MgAg2Au (Fm-3m)

MgAg2Au was derived from ScAg2Cd (Fm-3m) by replacing Sc by Mg, then replacing Cd by Au.

How was it computed?
The geometry is from r2SCAN (VASP, 450 eV cutoff) under symmetry constraints. Values from PBEsol (Quantum ESPRESSO), the machine-learned potential PET-OMAD-S and PBE (VASP) follow a separate relaxation.

Computing times, on virtual CPUs of a shared server
Method | k-points | One run
r2SCAN (VASP) | 10×10×10 | not given
r2SCAN (GPAW) | 10×10×10 | 3 min on 2 CPUs
PBEsol (Quantum ESPRESSO) | 10×10×10 | not given
PBE (VASP) | 10×10×10 | not given
r2SCAN+rVV10 (VASP) | 10×10×10 | not given
PET-OMAD-S | n/a | under 1 s on 1 CPU
One run is the wall time to compute the 4-atom cell from scratch, at fixed geometry with those k-points, plus any analysis of its bands, orbitals and charges, which differs between methods.

A machine-learned potential finds that this structure, once disturbed, distorts and gains at least 55 meV per atom. The density of states is a broadened average over interpolated bands, and can be 20% or more from the value at the Fermi level itself. The Fermi velocity is from interpolated bands, which at times puts it 10 to 20% too low.

Where are the atoms?
data_MgAg2Au
_symmetry_space_group_name_H-M 'Fm-3m'
_symmetry_Int_Tables_number 225
_cell_length_a 6.537
_cell_length_b 6.537
_cell_length_c 6.537
_cell_angle_alpha 90
_cell_angle_beta 90
_cell_angle_gamma 90
loop_
_atom_site_label
_atom_site_fract_x
_atom_site_fract_y
_atom_site_fract_z
Mg1 0 0 0
Ag1 0.25 0.25 0.25
Au1 0 0 0.5

What does the calculation predict?
Property | r2SCAN | PBEsol | PET-OMAD-S | PBE
Formation energy (eV/atom) | −0.210 | −0.237 | −0.225 | −0.234
Volume per atom (Å³) | 17.46 | 17.01 | 17.00 | 17.96
Density of states at E_F (states/eV per atom) | 0.28 | 0.29 | n/a | 0.30
Mean Fermi velocity (10⁵ m/s) | 13.0 | 12.5 | n/a | 12.3

It has no band gap in r2SCAN.

What is known of its stability?
At 0 K, PET-OMAD-S finds almost no stiffness against one strain.